Relaxed structures: InP

Shear strain was applied to InP between [110] and [001]. The strain is the decrease of the right angle between them, in hundredths of a radian. Only the atoms relaxed in the strained cells.

InP (F-43m), +1.2% shear strain between [110] and [001], relaxed in PBE (VASP):
{"group": "Cm", "cell": {"a": 7.257, "b": 4.213, "c": 4.214, "beta": 124.81}, "sites": [["In", "2a", 0.5, 0.5, 0.0013], ["P", "2a", 0.25, 0, 0.7487]]}

InP (F-43m), +2.4% shear strain between [110] and [001], relaxed in PBE (VASP):
{"group": "Cm", "cell": {"a": 7.215, "b": 4.213, "c": 4.214, "beta": 124.35}, "sites": [["In", "2a", 0.4999, 0.5, 0.0026], ["P", "2a", 0.2501, 0, 0.7474]]}

InP (F-43m), +3.6% shear strain between [110] and [001], relaxed in PBE (VASP):
{"group": "Cm", "cell": {"a": 7.174, "b": 4.213, "c": 4.214, "beta": 123.88}, "sites": [["In", "2a", 0.4999, 0.5, 0.0039], ["P", "2a", 0.2501, 0, 0.7461]]}
